PbSnZnSe3 (P21/m)

This crystal was derived from PbSnHgSe3 (P21/m) by replacing Hg by Zn.

VASP relaxed the cell in HSE06, with PBE PAW potentials (Zn, Se, Sn_d, Pb_d), a 450 eV cutoff, Gaussian smearing of 0.02 eV, 25% exact exchange screened at 0.2 1/Å, and energies, forces and stresses corrected to twice the k-points along each axis by r2SCAN's change. A copy was also relaxed with r2SCAN (VASP) and the machine-learned potential SevenNet-0.

Computing times, on virtual CPUs of a shared Intel Xeon server
Method | k-points | One run
HSE06 (VASP) | 2×4×2 | 7.3 min on 16 CPUs
r2SCAN (VASP) | 3×6×3 | 3.7 min on 6 CPUs
PBE0 (VASP) | 2×3×2 | 4.5 min on 12 CPUs
SevenNet-0 | n/a | under 1 s on 1 CPU
One run is the wall time to compute the 12-atom cell from scratch, at fixed geometry with those k-points, plus any analysis of its bands, orbitals and charges, which differs between methods. Semilocal runs correct the energies, forces and stresses of HSE06 (VASP) for a coarse k-mesh, and a single run's time leaves them out.

Spin-orbit coupling is left out of the properties listed below, though the crystal holds Pb. The HSE06 k-mesh is coarse, which can put its gap about 0.05 eV off.

{"space_group": "P21/m (No. 11)", "abc_angstrom": [9.081, 4.124, 9.376], "angles": [90, 95, 90], "sites": [["Se", "2e", 0.8815, 0.25, 0.1406], ["Se", "2e", 0.3893, 0.25, 0.1355], ["Se", "2e", 0.1865, 0.25, 0.4848], ["Sn", "2e", 0.3404, 0.25, 0.8445], ["Zn", "2e", 0.0863, 0.75, 0.5918], ["Pb", "2e", 0.1751, 0.75, 0.1839]]}

Property | Method and value
Band gap (eV) | HSE06 gives 1.28, r2SCAN gives 1.06
Formation energy (eV/atom) | HSE06 gives −0.554, r2SCAN gives −0.568, SevenNet-0 gives −0.512
Volume per atom (Å³) | HSE06 gives 29.15, r2SCAN gives 29.09, SevenNet-0 gives 29.62
Bulk modulus (GPa) | SevenNet-0 gives 21

In HSE06 the gap is indirect. SOGGA typically makes a semiconductor's gap 1.2 eV too narrow. SOGGA in the program VASP disagrees on the band gap, giving 0.43 eV. PBEsol in the program GPAW disagrees on the band gap, giving 0.49 eV.

At 0 K, SevenNet-0 finds no imaginary vibration in a supercell of 48 atoms.